Relaxed structures: HfZrPt2AlBi

A uniaxial stress strained HfZrPt2AlBi along [001]. Positive strain is tensile. The atoms and the rest of the lattice relaxed, so that the only stress is the imposed one.

HfZrPt2AlBi (I-4), -2% uniaxial strain along [001], relaxed in r2SCAN (VASP):
{"group": "I-4", "cell": {"a": 6.388, "c": 12.408}, "sites": [["Al", "2a", 0, 0, 0], ["Al", "2c", 0, 0.5, 0.25], ["Bi", "2b", 0, 0, 0.5], ["Bi", "2d", 0, 0.5, 0.75], ["Hf", "4e", 0, 0, 0.2454], ["Pt", "8g", 0.229, 0.7497, 0.1266], ["Zr", "4f", 0, 0.5, 0.0044]]}

HfZrPt2AlBi (I-4), -2% uniaxial strain along [001], relaxed in PBEsol (VASP):
{"group": "I-4", "cell": {"a": 6.353, "c": 12.332}, "sites": [["Al", "2a", 0, 0, 0], ["Al", "2c", 0, 0.5, 0.25], ["Bi", "2b", 0, 0, 0.5], ["Bi", "2d", 0, 0.5, 0.75], ["Hf", "4e", 0, 0, 0.2459], ["Pt", "8g", 0.2296, 0.7496, 0.1264], ["Zr", "4f", 0, 0.5, 0.0039]]}

HfZrPt2AlBi (I-4), -1% uniaxial strain along [001], relaxed in r2SCAN (VASP):
{"group": "I-4", "cell": {"a": 6.367, "c": 12.535}, "sites": [["Al", "2a", 0, 0, 0], ["Al", "2c", 0, 0.5, 0.25], ["Bi", "2b", 0, 0, 0.5], ["Bi", "2d", 0, 0.5, 0.75], ["Hf", "4e", 0, 0, 0.2452], ["Pt", "8g", 0.2291, 0.7496, 0.1266], ["Zr", "4f", 0, 0.5, 0.0046]]}

HfZrPt2AlBi (I-4), -1% uniaxial strain along [001], relaxed in PBEsol (VASP):
{"group": "I-4", "cell": {"a": 6.332, "c": 12.458}, "sites": [["Al", "2a", 0, 0, 0], ["Al", "2c", 0, 0.5, 0.25], ["Bi", "2b", 0, 0, 0.5], ["Bi", "2d", 0, 0.5, 0.75], ["Hf", "4e", 0, 0, 0.2458], ["Pt", "8g", 0.2297, 0.7496, 0.1264], ["Zr", "4f", 0, 0.5, 0.0041]]}

HfZrPt2AlBi (I-4), +1% uniaxial strain along [001], relaxed in r2SCAN (VASP):
{"group": "I-4", "cell": {"a": 6.326, "c": 12.788}, "sites": [["Al", "2a", 0, 0, 0], ["Al", "2c", 0, 0.5, 0.25], ["Bi", "2b", 0, 0, 0.5], ["Bi", "2d", 0, 0.5, 0.75], ["Hf", "4e", 0, 0, 0.2449], ["Pt", "8g", 0.2292, 0.7495, 0.1266], ["Zr", "4f", 0, 0.5, 0.0049]]}

HfZrPt2AlBi (I-4), +1% uniaxial strain along [001], relaxed in PBEsol (VASP):
{"group": "I-4", "cell": {"a": 6.29, "c": 12.709}, "sites": [["Al", "2a", 0, 0, 0], ["Al", "2c", 0, 0.5, 0.25], ["Bi", "2b", 0, 0, 0.5], ["Bi", "2d", 0, 0.5, 0.75], ["Hf", "4e", 0, 0, 0.2456], ["Pt", "8g", 0.2297, 0.7495, 0.1264], ["Zr", "4f", 0, 0.5, 0.0043]]}

HfZrPt2AlBi (I-4), +2% uniaxial strain along [001], relaxed in r2SCAN (VASP):
{"group": "I-4", "cell": {"a": 6.307, "c": 12.915}, "sites": [["Al", "2a", 0, 0, 0], ["Al", "2c", 0, 0.5, 0.25], ["Bi", "2b", 0, 0, 0.5], ["Bi", "2d", 0, 0.5, 0.75], ["Hf", "4e", 0, 0, 0.2448], ["Pt", "8g", 0.2292, 0.7495, 0.1267], ["Zr", "4f", 0, 0.5, 0.005]]}

HfZrPt2AlBi (I-4), +2% uniaxial strain along [001], relaxed in PBEsol (VASP):
{"group": "I-4", "cell": {"a": 6.27, "c": 12.835}, "sites": [["Al", "2a", 0, 0, 0], ["Al", "2c", 0, 0.5, 0.25], ["Bi", "2b", 0, 0, 0.5], ["Bi", "2d", 0, 0.5, 0.75], ["Hf", "4e", 0, 0, 0.2454], ["Pt", "8g", 0.2298, 0.7495, 0.1265], ["Zr", "4f", 0, 0.5, 0.0044]]}

HfZrPt2AlBi (I-4), +2% uniaxial strain along [001], other dimensions held, relaxed in r2SCAN (VASP):
{"group": "I-4", "cell": {"a": 6.347, "c": 12.915}, "sites": [["Al", "2a", 0, 0, 0], ["Al", "2c", 0, 0.5, 0.25], ["Bi", "2b", 0, 0, 0.5], ["Bi", "2d", 0, 0.5, 0.75], ["Hf", "4e", 0, 0, 0.2445], ["Pt", "8g", 0.2288, 0.7495, 0.1267], ["Zr", "4f", 0, 0.5, 0.0053]]}

HfZrPt2AlBi (I-4), +2% uniaxial strain along [001], other dimensions held, relaxed in PBEsol (VASP):
{"group": "I-4", "cell": {"a": 6.311, "c": 12.835}, "sites": [["Al", "2a", 0, 0, 0], ["Al", "2c", 0, 0.5, 0.25], ["Bi", "2b", 0, 0, 0.5], ["Bi", "2d", 0, 0.5, 0.75], ["Hf", "4e", 0, 0, 0.2452], ["Pt", "8g", 0.2295, 0.7495, 0.1265], ["Zr", "4f", 0, 0.5, 0.0047]]}
